Gd2MoC2 (Pnma)

The starting structure is that of Y2ReC2 (Pnma), with Y replaced by Gd, and Re replaced by Mo.

VASP relaxed the atoms and the lattice in PBE+U, with PBE PAW potentials (C, Mo_pv, Gd), a 520 eV cutoff, Gaussian smearing of 0.1 eV, U = 6 eV on Gd f and 4×5×3 k-points along the computed cell's own vectors. The spins are collinear and spin–orbit coupling is left out, so no moment has an orbital part. An atom's moment is the part within a sphere round it, so the atoms' moments needn't add up to the cell's. In a test, a search of spin orders like the one below ended with antiparallel spins for three in four known antiferromagnets, and with parallel ones for seven in eight ferromagnets.

Computing times, on virtual CPUs of a shared Intel Xeon server
Method | k-points | Work | Runs | Total CPU time
PBE+U (VASP) | 4×5×3 | 1 cell of 20 atoms, relaxed | 4 | 13 h
A total includes any relaxation, mostly from another method's geometry, and further runs for band edges, spin states, other properties or references, whose cells and meshes can differ.

The PBE+U formation energy is against the pure elements, each relaxed by the same method, and has no fitted corrections. In a test on known compounds, such values lay typically 0.05 eV per atom from measured enthalpies, and over 0.18 in one case of ten. It doesn't show whether the crystal is stable against other compounds.

The crystal is orthorhombic (Pnma). Its 20-atom cell in fractional coordinates:
a, b, c = 6.713, 5.226, 10.097 Å; α, β, γ = 90°, 90°, 90°
C 0.1819 0.25 0.9527
C 0.0539 0.25 0.2582
C 0.9461 0.75 0.7418
C 0.3181 0.75 0.4527
C 0.5539 0.25 0.2418
C 0.6819 0.25 0.5473
C 0.8181 0.75 0.0473
C 0.4461 0.75 0.7582
Mo 0.7835 0.25 0.3667
Mo 0.2835 0.25 0.1333
Mo 0.7165 0.75 0.8667
Mo 0.2165 0.75 0.6333
Gd 0.0397 0.75 0.2808
Gd 0.4603 0.25 0.7808
Gd 0.1797 0.75 0.9443
Gd 0.3203 0.25 0.4443
Gd 0.6797 0.75 0.5557
Gd 0.8203 0.25 0.0557
Gd 0.9603 0.25 0.7192
Gd 0.5397 0.75 0.2192

Spin moments in μB, in the same order of atoms:
PBE+U: −0.04 −0.03 −0.03 −0.04 −0.03 −0.04 −0.04 −0.03 −0.10 −0.10 −0.10 −0.10 6.94 6.94 6.90 6.90 6.90 6.90 6.94 6.94

Property | Method and value
Net spin moment of the 20-atom cell | PBE+U gives 57.44 μB
Formation energy | PBE+U gives −0.232 eV/atom
Volume | PBE+U gives 17.71 Å³ per atom

In PBE+U the state given has parallel spins, and no gap or one of under 0.1 eV. Its spins started with sizes of 7 μB on Gd. The crystal was first relaxed from a start with parallel spins, and two other patterns of signs were then tried at that geometry. The first state is the one given. The nearest other had antiparallel spins that don't cancel, with a net moment of 43.25 μB for this cell, and lay 2 meV per atom of Gd above it. So small a difference leaves the true order open. The relaxation kept the symmetry of the atoms and their starting spins. Any distortions of under 0.02 Å were then averaged out.